Relaxed structures: FeNiAs4

In FeNiAs4, one Fe atom in 4 was replaced by Al, Co or Ru. All runs used one cell of 24 atoms, in which the atoms and the lattice relaxed.

FeNiAs4 (R-3m), relaxed in PBEsol (VASP):
{"group": "R-3m", "cell": {"a": 4.089, "c": 19.395}, "sites": [["As", "6c", 0, 0, 0.1281], ["As", "6c", 0, 0, 0.3755], ["Fe", "3b", 0, 0, 0.5], ["Ni", "3a", 0, 0, 0]]}

FeNiAs4 (R-3m), relaxed in LAK (VASP):
{"group": "R-3m", "cell": {"a": 4.13, "c": 20.049}, "sites": [["As", "6c", 0, 0, 0.1268], ["As", "6c", 0, 0, 0.3763], ["Fe", "3b", 0, 0, 0.5], ["Ni", "3a", 0, 0, 0]]}

Al substituting for Fe in FeNiAs4 (R-3m), 1 in 4, relaxed in PBEsol (VASP):
{"group": "R-3m", "cell": {"a": 8.215, "c": 19.947}, "sites": [["Al", "3a", 0, 0, 0], ["As", "6c", 0, 0, 0.1323], ["As", "6c", 0, 0, 0.3742], ["As", "18h", 0.0026, 0.5013, 0.123], ["As", "18h", 0.0186, 0.5093, 0.3749], ["Fe", "9e", 0, 0.5, 0], ["Ni", "3b", 0, 0, 0.5], ["Ni", "9d", 0, 0.5, 0.5]]}

Co substituting for Fe in FeNiAs4 (R-3m), 1 in 4, relaxed in PBEsol (VASP):
{"group": "R-3m", "cell": {"a": 8.152, "c": 19.565}, "sites": [["As", "6c", 0, 0, 0.1242], ["As", "6c", 0, 0, 0.3726], ["As", "18h", 0.0003, 0.5001, 0.1239], ["As", "18h", 0.0013, 0.5006, 0.3726], ["Co", "3a", 0, 0, 0], ["Fe", "9e", 0, 0.5, 0], ["Ni", "3b", 0, 0, 0.5], ["Ni", "9d", 0, 0.5, 0.5]]}

Ru substituting for Fe in FeNiAs4 (R-3m), 1 in 4, relaxed in PBEsol (VASP):
{"group": "R-3m", "cell": {"a": 8.235, "c": 19.431}, "sites": [["As", "6c", 0, 0, 0.1288], ["As", "6c", 0, 0, 0.3728], ["As", "18h", 0.0015, 0.5007, 0.1245], ["As", "18h", 0.0074, 0.5037, 0.3726], ["Fe", "9e", 0, 0.5, 0], ["Ni", "3b", 0, 0, 0.5], ["Ni", "9d", 0, 0.5, 0.5], ["Ru", "3a", 0, 0, 0]]}

Ru substituting for Fe in FeNiAs4 (R-3m), 1 in 4, relaxed in LAK (VASP):
{"group": "R-3m", "cell": {"a": 8.313, "c": 20.083}, "sites": [["As", "6c", 0, 0, 0.1273], ["As", "6c", 0, 0, 0.3736], ["As", "18h", 0.0009, 0.5004, 0.1237], ["As", "18h", 0.0073, 0.5037, 0.3739], ["Fe", "9e", 0, 0.5, 0], ["Ni", "3b", 0, 0, 0.5], ["Ni", "9d", 0, 0.5, 0.5], ["Ru", "3a", 0, 0, 0]]}
